Relaxed structures: CaAu2AgZn2

In CaAu2AgZn2, every Au atom was replaced by Ni, Cu or Pd. Each began in the structure of CaAu2AgZn2, and the atoms and the lattice relaxed within its symmetry.

CaAu2AgZn2 (P-3m1), relaxed in AM05 (VASP):
{"group": "P-3m1", "cell": {"a": 4.46, "c": 6.441}, "sites": [["Ag", "1b", 0, 0, 0.5], ["Au", "2d", "1/3", "2/3", 0.2761], ["Ca", "1a", 0, 0, 0], ["Zn", "2d", "1/3", "2/3", 0.6936]]}

CaAu2AgZn2 (P-3m1), relaxed in r2SCAN+rVV10 (our DFT code):
{"group": "P-3m1", "cell": {"a": 4.453, "c": 6.536}, "sites": [["Ag", "1b", 0, 0, 0.5], ["Au", "2d", "1/3", "2/3", 0.2758], ["Ca", "1a", 0, 0, 0], ["Zn", "2d", "1/3", "2/3", 0.6916]]}

CaAu2AgZn2 (P-3m1), relaxed in HSE03 (our DFT code):
{"group": "P-3m1", "cell": {"a": 4.527, "c": 6.632}, "sites": [["Ag", "1b", 0, 0, 0.5], ["Au", "2d", "1/3", "2/3", 0.2749], ["Ca", "1a", 0, 0, 0], ["Zn", "2d", "1/3", "2/3", 0.6881]]}

CaAu2AgZn2 (P-3m1), relaxed in LDA (SIESTA):
{"group": "P-3m1", "cell": {"a": 4.408, "c": 6.263}, "sites": [["Ag", "1b", 0, 0, 0.5], ["Au", "2d", "1/3", "2/3", 0.2764], ["Ca", "1a", 0, 0, 0], ["Zn", "2d", "1/3", "2/3", 0.6998]]}

CaNi2AgZn2 (P-3m1), relaxed in PBEsol (our DFT code):
{"group": "P-3m1", "cell": {"a": 4.178, "c": 6.418}, "sites": [["Ag", "1b", 0, 0, 0.5], ["Ca", "1a", 0, 0, 0], ["Ni", "2d", "1/3", "2/3", 0.3136], ["Zn", "2d", "1/3", "2/3", 0.6983]]}

CaNi2AgZn2 (P-3m1), relaxed in AM05 (VASP):
{"group": "P-3m1", "cell": {"a": 4.185, "c": 6.42}, "sites": [["Ag", "1b", 0, 0, 0.5], ["Ca", "1a", 0, 0, 0], ["Ni", "2d", "1/3", "2/3", 0.3144], ["Zn", "2d", "1/3", "2/3", 0.698]]}

CaNi2AgZn2 (P-3m1), relaxed in r2SCAN+rVV10 (our DFT code):
{"group": "P-3m1", "cell": {"a": 4.179, "c": 6.47}, "sites": [["Ag", "1b", 0, 0, 0.5], ["Ca", "1a", 0, 0, 0], ["Ni", "2d", "1/3", "2/3", 0.3162], ["Zn", "2d", "1/3", "2/3", 0.6983]]}

CaNi2AgZn2 (P-3m1), relaxed in HSE06 (our DFT code):
{"group": "P-3m1", "cell": {"a": 4.238, "c": 6.557}, "sites": [["Ag", "1b", 0, 0, 0.5], ["Ca", "1a", 0, 0, 0], ["Ni", "2d", "1/3", "2/3", 0.3093], ["Zn", "2d", "1/3", "2/3", 0.6893]]}

CaNi2AgZn2 (P-3m1), relaxed in HSE03 (our DFT code):
{"group": "P-3m1", "cell": {"a": 4.241, "c": 6.559}, "sites": [["Ag", "1b", 0, 0, 0.5], ["Ca", "1a", 0, 0, 0], ["Ni", "2d", "1/3", "2/3", 0.3092], ["Zn", "2d", "1/3", "2/3", 0.6897]]}

CaCu2AgZn2 (P-3m1), relaxed in PBEsol (our DFT code):
{"group": "P-3m1", "cell": {"a": 4.253, "c": 6.44}, "sites": [["Ag", "1b", 0, 0, 0.5], ["Ca", "1a", 0, 0, 0], ["Cu", "2d", "1/3", "2/3", 0.3027], ["Zn", "2d", "1/3", "2/3", 0.6961]]}

CaCu2AgZn2 (P-3m1), relaxed in AM05 (VASP):
{"group": "P-3m1", "cell": {"a": 4.263, "c": 6.442}, "sites": [["Ag", "1b", 0, 0, 0.5], ["Ca", "1a", 0, 0, 0], ["Cu", "2d", "1/3", "2/3", 0.3033], ["Zn", "2d", "1/3", "2/3", 0.6959]]}

CaCu2AgZn2 (P-3m1), relaxed in r2SCAN+rVV10 (our DFT code):
{"group": "P-3m1", "cell": {"a": 4.255, "c": 6.501}, "sites": [["Ag", "1b", 0, 0, 0.5], ["Ca", "1a", 0, 0, 0], ["Cu", "2d", "1/3", "2/3", 0.3052], ["Zn", "2d", "1/3", "2/3", 0.6953]]}

CaCu2AgZn2 (P-3m1), relaxed in HSE06 (our DFT code):
{"group": "P-3m1", "cell": {"a": 4.377, "c": 6.477}, "sites": [["Ag", "1b", 0, 0, 0.5], ["Ca", "1a", 0, 0, 0], ["Cu", "2d", "1/3", "2/3", 0.2982], ["Zn", "2d", "1/3", "2/3", 0.6914]]}

CaCu2AgZn2 (P-3m1), relaxed in HSE03 (our DFT code):
{"group": "P-3m1", "cell": {"a": 4.375, "c": 6.5}, "sites": [["Ag", "1b", 0, 0, 0.5], ["Ca", "1a", 0, 0, 0], ["Cu", "2d", "1/3", "2/3", 0.2983], ["Zn", "2d", "1/3", "2/3", 0.6919]]}

CaPd2AgZn2 (P-3m1), relaxed in PBEsol (our DFT code):
{"group": "P-3m1", "cell": {"a": 4.355, "c": 6.452}, "sites": [["Ag", "1b", 0, 0, 0.5], ["Ca", "1a", 0, 0, 0], ["Pd", "2d", "1/3", "2/3", 0.2885], ["Zn", "2d", "1/3", "2/3", 0.6902]]}

CaPd2AgZn2 (P-3m1), relaxed in BEEF-vdW (VASP):
{"group": "P-3m1", "cell": {"a": 4.484, "c": 6.636}, "sites": [["Ag", "1b", 0, 0, 0.5], ["Ca", "1a", 0, 0, 0], ["Pd", "2d", "1/3", "2/3", 0.2834], ["Zn", "2d", "1/3", "2/3", 0.6908]]}

CaPd2AgZn2 (P-3m1), relaxed in AM05 (VASP):
{"group": "P-3m1", "cell": {"a": 4.361, "c": 6.462}, "sites": [["Ag", "1b", 0, 0, 0.5], ["Ca", "1a", 0, 0, 0], ["Pd", "2d", "1/3", "2/3", 0.2891], ["Zn", "2d", "1/3", "2/3", 0.6898]]}

CaPd2AgZn2 (P-3m1), relaxed in r2SCAN+rVV10 (our DFT code):
{"group": "P-3m1", "cell": {"a": 4.358, "c": 6.519}, "sites": [["Ag", "1b", 0, 0, 0.5], ["Ca", "1a", 0, 0, 0], ["Pd", "2d", "1/3", "2/3", 0.2896], ["Zn", "2d", "1/3", "2/3", 0.6895]]}

CaPd2AgZn2 (P-3m1), relaxed in HSE06 (our DFT code):
{"group": "P-3m1", "cell": {"a": 4.422, "c": 6.584}, "sites": [["Ag", "1b", 0, 0, 0.5], ["Ca", "1a", 0, 0, 0], ["Pd", "2d", "1/3", "2/3", 0.2858], ["Zn", "2d", "1/3", "2/3", 0.6827]]}

CaPd2AgZn2 (P-3m1), relaxed in HSE03 (our DFT code):
{"group": "P-3m1", "cell": {"a": 4.424, "c": 6.588}, "sites": [["Ag", "1b", 0, 0, 0.5], ["Ca", "1a", 0, 0, 0], ["Pd", "2d", "1/3", "2/3", 0.2857], ["Zn", "2d", "1/3", "2/3", 0.6829]]}

CaPd2AgZn2 (P-3m1), relaxed in LDA (SIESTA):
{"group": "P-3m1", "cell": {"a": 4.311, "c": 6.281}, "sites": [["Ag", "1b", 0, 0, 0.5], ["Ca", "1a", 0, 0, 0], ["Pd", "2d", "1/3", "2/3", 0.2834], ["Zn", "2d", "1/3", "2/3", 0.6909]]}

CaNi2AgZn2 (P-3m1), held on the lattice of CaAu2AgZn2, relaxed in r2SCAN (our DFT code):
{"group": "P-3m1", "cell": {"a": 4.464, "c": 6.649}, "sites": [["Ag", "1b", 0, 0, 0.5], ["Ca", "1a", 0, 0, 0], ["Ni", "2d", "1/3", "2/3", 0.3251], ["Zn", "2d", "1/3", "2/3", 0.6881]]}

CaNi2AgZn2 (P-3m1), held on the lattice of CaAu2AgZn2, relaxed in PBEsol (our DFT code):
{"group": "P-3m1", "cell": {"a": 4.455, "c": 6.442}, "sites": [["Ag", "1b", 0, 0, 0.5], ["Ca", "1a", 0, 0, 0], ["Ni", "2d", "1/3", "2/3", 0.3191], ["Zn", "2d", "1/3", "2/3", 0.6921]]}

CaNi2AgZn2 (P-3m1), held on the lattice of CaAu2AgZn2, relaxed in AM05 (VASP):
{"group": "P-3m1", "cell": {"a": 4.46, "c": 6.442}, "sites": [["Ag", "1b", 0, 0, 0.5], ["Ca", "1a", 0, 0, 0], ["Ni", "2d", "1/3", "2/3", 0.3188], ["Zn", "2d", "1/3", "2/3", 0.6918]]}

CaNi2AgZn2 (P-3m1), held on the lattice of CaAu2AgZn2, relaxed in r2SCAN+rVV10 (our DFT code):
{"group": "P-3m1", "cell": {"a": 4.453, "c": 6.535}, "sites": [["Ag", "1b", 0, 0, 0.5], ["Ca", "1a", 0, 0, 0], ["Ni", "2d", "1/3", "2/3", 0.3228], ["Zn", "2d", "1/3", "2/3", 0.6909]]}

CaNi2AgZn2 (P-3m1), held on the lattice of CaAu2AgZn2, relaxed in HSE06 (our DFT code):
{"group": "P-3m1", "cell": {"a": 4.525, "c": 6.623}, "sites": [["Ag", "1b", 0, 0, 0.5], ["Ca", "1a", 0, 0, 0], ["Ni", "2d", "1/3", "2/3", 0.3156], ["Zn", "2d", "1/3", "2/3", 0.6827]]}

CaNi2AgZn2 (P-3m1), held on the lattice of CaAu2AgZn2, relaxed in HSE03 (our DFT code):
{"group": "P-3m1", "cell": {"a": 4.527, "c": 6.632}, "sites": [["Ag", "1b", 0, 0, 0.5], ["Ca", "1a", 0, 0, 0], ["Ni", "2d", "1/3", "2/3", 0.3157], ["Zn", "2d", "1/3", "2/3", 0.6829]]}
